Computed properties of YIrMg (Imma)

YIrMg was modelled from YIrAl (Imma; itself made from YIr2 by substitution) by replacing Al by Mg.

How was it computed?
PBEsol: plane-wave DFT (GPAW), gave the structure
SevenNet-0: machine-learned potential, relaxed for itself
r2SCAN+rVV10: meta-GGA DFT (VASP), at the PBEsol geometry

Computing times, on virtual CPUs of a shared server
Method | k-points | One run
PBEsol (GPAW) | 9×9×9 | 3 min on 4 CPUs
r2SCAN+rVV10 (VASP) | 9×9×9 | not given
SevenNet-0 | n/a | under 1 s on 1 CPU
One run is the wall time to compute the 6-atom cell from scratch, at fixed geometry with those k-points, plus any analysis of its bands, orbitals and charges, which differs between methods.

A machine-learned potential finds that this structure, once disturbed, distorts and gains at least 82 meV per atom. The density of states is a broadened average over interpolated bands, and can be 20% or more from the value at the Fermi level itself.

Where are the atoms?
Orthorhombic, Imma (No. 74), with a = 5.745 Å, b = 5.812 Å, c = 7.008 Å
Mg 4c (1/4, 1/4, 1/4)
Y 4e (0, 3/4, 0.153)
Ir 4b (0, 0, 1/2)

What does the calculation predict?
Property | Method and value
Formation energy (eV/atom) | PBEsol gives −0.449, SevenNet-0 gives −0.532
Volume per atom (Å³) | PBEsol gives 19.50, SevenNet-0 gives 20.15
Bulk modulus (GPa) | SevenNet-0 gives 87
Density of states within 0.4 eV of E_F (states/eV per atom) | PBEsol gives 0.58, r2SCAN+rVV10 gives 0.53

It has no band gap in PBEsol, and the states at the Fermi level are mainly Ir d and Y d.

What is known of its stability?
At 0 K, SevenNet-0 finds it unstable, with imaginary vibration at the zone centre (down to 42i cm⁻¹).